Crystal record: HfTiMo4N6 (P312)

HfTiMo4N6 was derived from HfZrMo4N6 (P312; itself made from MoN by substitution) by replacing Zr by Ti.

How was it computed?
Our DFT code relaxed the cell in r2SCAN, with our DFT code's soft PAW datasets, plane waves to 500 eV, Gaussian smearing of 0.1 eV. A copy was also relaxed with the machine-learned potential PET-OMat-S.

Computing times, on virtual CPUs of a shared Intel Xeon (Granite Rapids) server
Method | k-points | One run
r2SCAN (our DFT code) | 7×7×6 | 2.4 min on 1 CPU
r2SCAN (VASP) | 7×7×6 | not given
PET-OMat-S | n/a | under 1 s on 1 CPU
One run is the wall time to compute the 12-atom cell from scratch, at fixed geometry with those k-points, plus any analysis of its bands, orbitals and charges, which differs between methods.

A machine-learned potential finds that this structure, once disturbed, distorts and gains at least 7 meV per atom. The density of states is a broadened average over interpolated bands, and can be 20% or more from the value at the Fermi level itself.

Where are the atoms?
data_HfTiMo4N6
_symmetry_space_group_name_H-M 'P312'
_symmetry_Int_Tables_number 149
_cell_length_a 4.996
_cell_length_b 4.996
_cell_length_c 5.666
_cell_angle_alpha 90
_cell_angle_beta 90
_cell_angle_gamma 120
loop_
_atom_site_label
_atom_site_fract_x
_atom_site_fract_y
_atom_site_fract_z
N1 0.3368 0.006 0.2494
Ti1 0.6667 0.3333 0
Mo1 0 0 0
Mo2 0 0 0.5
Mo3 0.3333 0.6667 0.5
Mo4 0.6667 0.3333 0.5
Hf1 0.3333 0.6667 0

What does the calculation predict?
Method | Formation energy (eV/atom) | Volume per atom (Å³) | Bulk modulus (GPa) | Density of states within 0.4 eV of E_F (states/eV per atom)
r2SCAN | −0.886 | 10.21 | n/a | 0.31
PET-OMat-S | −0.817 | 10.31 | 305 | n/a

It has no band gap in r2SCAN, and the states at the Fermi level are mainly Mo d.

What is known of its stability?
At 0 K, PET-OMat-S finds it unstable, with imaginary vibration in a supercell of 48 atoms (down to 139i cm⁻¹).